Relaxed structures: V5Cr4Ni

Films of V5Cr4Ni with (101) faces were cut to different thicknesses. Each has the bulk's composition, and bare surfaces. Indices refer to the conventional cell of the ordered crystal (P4/mmm). On the cubic axes of the simpler crystal in which Cr and Ni aren't told apart, (101) is of the type {510}. The in-plane lattice was held at the bulk's, and all atoms relaxed.

V5Cr4Ni (P4/mmm), relaxed in PBEsol:
{"group": "P4/mmm", "cell": {"a": 2.891, "c": 14.238}, "sites": [["Cr", "2h", 0.5, 0.5, 0.1004], ["Cr", "2h", 0.5, 0.5, 0.3036], ["Ni", "1d", 0.5, 0.5, 0.5], ["V", "1a", 0, 0, 0], ["V", "2g", 0, 0, 0.2015], ["V", "2g", 0, 0, 0.3975]]}

The (101) surface of V5Cr4Ni (P4/mmm), 5.7 Å film, relaxed in r2SCAN:
20
Lattice="14.6233 0 0 0 2.9084 0 0 0 18.0977" pbc="T T F"
V 8.615 0 6.665
Cr 1.237 1.454 6.769
V 11.408 0 7.103
Cr 4.272 1.454 7.279
Ni 6.764 1.454 7.495
V 14.175 0 7.61
Cr 9.558 1.454 8.09
V 2.265 0 8.224
Cr 12.359 1.454 8.664
V 5.068 0 8.788
V 7.818 0 9.31
Cr 0.527 1.454 9.434
V 10.621 0 9.874
Cr 3.328 1.454 10.007
V 13.334 0 10.488
Ni 6.122 1.454 10.603
Cr 8.614 1.454 10.819
V 1.478 0 10.995
Cr 11.649 1.454 11.329
V 4.271 0 11.433

The (101) surface of V5Cr4Ni (P4/mmm), 5.7 Å film, relaxed in PBEsol:
20
Lattice="14.5286 0 0 0 2.8911 0 0 0 18.0977" pbc="T T F"
V 8.601 0 6.686
Cr 1.211 1.446 6.776
V 11.345 0 7.104
Cr 4.217 1.446 7.291
Ni 6.735 1.446 7.51
V 14.073 0 7.613
Cr 9.504 1.446 8.121
V 2.248 0 8.225
Cr 12.279 1.446 8.677
V 5.043 0 8.773
V 7.76 0 9.325
Cr 0.524 1.446 9.421
V 10.554 0 9.872
Cr 3.299 1.446 9.977
V 13.258 0 10.484
Ni 6.067 1.446 10.588
Cr 8.586 1.446 10.807
V 1.458 0 10.994
Cr 11.591 1.446 11.321
V 4.202 0 11.412

The (101) surface of V5Cr4Ni (P4/mmm), 8.5 Å film, relaxed in r2SCAN:
30
Lattice="14.6233 0 0 0 2.9084 0 0 0 20.931" pbc="T T F"
V 8.641 0 6.678
Cr 1.283 1.454 6.762
V 11.425 0 7.138
Cr 4.251 1.454 7.256
V 14.25 0 7.611
Ni 6.852 1.454 7.599
Cr 9.621 1.454 8.119
V 2.331 0 8.268
V 5.055 0 8.723
Cr 12.408 1.454 8.663
V 7.876 0 9.32
Cr 0.576 1.454 9.4
V 10.679 0 9.876
Cr 3.416 1.454 10.004
V 13.465 0 10.466
Ni 6.153 1.454 10.466
Cr 8.891 1.454 10.927
V 1.628 0 11.055
Cr 11.731 1.454 11.531
V 4.431 0 11.611
V 7.252 0 12.208
Cr 14.522 1.454 12.268
V 9.976 0 12.663
Cr 2.686 1.454 12.812
V 12.681 0 13.32
Ni 5.454 1.454 13.332
Cr 8.056 1.454 13.675
V 0.882 0 13.793
Cr 11.024 1.454 14.169
V 3.665 0 14.253

The (101) surface of V5Cr4Ni (P4/mmm), 8.5 Å film, relaxed in PBEsol:
30
Lattice="14.5286 0 0 0 2.8911 0 0 0 20.931" pbc="T T F"
V 8.602 0 6.683
Cr 1.255 1.446 6.794
V 11.344 0 7.144
Cr 4.191 1.446 7.278
V 14.139 0 7.622
Ni 6.796 1.446 7.583
Cr 9.552 1.446 8.138
V 2.309 0 8.3
V 5.025 0 8.727
Cr 12.323 1.446 8.677
V 7.818 0 9.307
Cr 0.569 1.446 9.408
V 10.608 0 9.869
Cr 3.396 1.446 10.007
V 13.378 0 10.466
Ni 6.114 1.446 10.466
Cr 8.832 1.446 10.924
V 1.62 0 11.062
Cr 11.658 1.446 11.523
V 4.409 0 11.624
V 7.202 0 12.204
Cr 14.433 1.446 12.254
V 9.918 0 12.631
Cr 2.675 1.446 12.793
V 12.617 0 13.309
Ni 5.431 1.446 13.348
Cr 8.036 1.446 13.653
V 0.884 0 13.787
Cr 10.972 1.446 14.137
V 3.625 0 14.248

The (101) surface of V5Cr4Ni (P4/mmm), 11.3 Å film, relaxed in r2SCAN:
40
Lattice="14.6233 0 0 0 2.9084 0 0 0 23.7643" pbc="T T F"
V 8.708 0 6.678
Cr 1.308 1.454 6.727
V 11.461 0 7.145
Cr 4.248 1.454 7.225
V 14.285 0 7.59
Ni 6.901 1.454 7.577
Cr 9.645 1.454 8.145
V 2.365 0 8.261
V 5.095 0 8.669
Cr 12.435 1.454 8.664
V 7.886 0 9.3
Cr 0.609 1.454 9.362
V 10.704 0 9.906
Cr 3.447 1.454 9.963
V 13.506 0 10.463
Ni 6.191 1.454 10.484
Cr 8.927 1.454 10.973
V 1.682 0 11.083
V 4.421 0 11.586
Cr 11.775 1.454 11.551
V 7.307 0 12.179
Cr 14.576 1.454 12.213
V 10.046 0 12.682
Cr 2.801 1.454 12.791
V 12.846 0 13.302
Ni 5.536 1.454 13.28
Cr 8.281 1.454 13.802
V 1.024 0 13.858
Cr 11.119 1.454 14.402
V 3.842 0 14.465
V 6.633 0 15.095
Cr 13.916 1.454 15.1
V 9.363 0 15.503
Cr 2.083 1.454 15.619
V 12.066 0 16.174
Ni 4.827 1.454 16.188
Cr 7.48 1.454 16.539
V 0.266 0 16.62
Cr 10.419 1.454 17.037
V 3.019 0 17.086

The (101) surface of V5Cr4Ni (P4/mmm), 11.3 Å film, relaxed in PBEsol:
40
Lattice="14.5286 0 0 0 2.8911 0 0 0 23.7643" pbc="T T F"
V 8.644 0 6.683
Cr 1.256 1.446 6.768
V 11.352 0 7.152
Cr 4.153 1.446 7.259
V 14.147 0 7.605
Ni 6.815 1.446 7.56
Cr 9.557 1.446 8.163
V 2.313 0 8.307
V 5.04 0 8.677
Cr 12.333 1.446 8.682
V 7.811 0 9.281
Cr 0.583 1.446 9.384
V 10.615 0 9.902
Cr 3.406 1.446 9.98
V 13.402 0 10.468
Ni 6.134 1.446 10.472
Cr 8.863 1.446 10.973
V 1.661 0 11.103
V 4.388 0 11.609
Cr 11.698 1.446 11.55
V 7.263 0 12.155
Cr 14.483 1.446 12.214
V 9.991 0 12.661
Cr 2.788 1.446 12.792
V 12.778 0 13.296
Ni 5.518 1.446 13.292
Cr 8.246 1.446 13.784
V 1.037 0 13.863
Cr 11.069 1.446 14.381
V 3.841 0 14.484
V 6.612 0 15.087
Cr 13.847 1.446 15.082
V 9.339 0 15.457
Cr 2.095 1.446 15.601
V 12.034 0 16.16
Ni 4.837 1.446 16.204
Cr 7.499 1.446 16.505
V 0.3 0 16.613
Cr 10.396 1.446 16.996
V 3.007 0 17.082
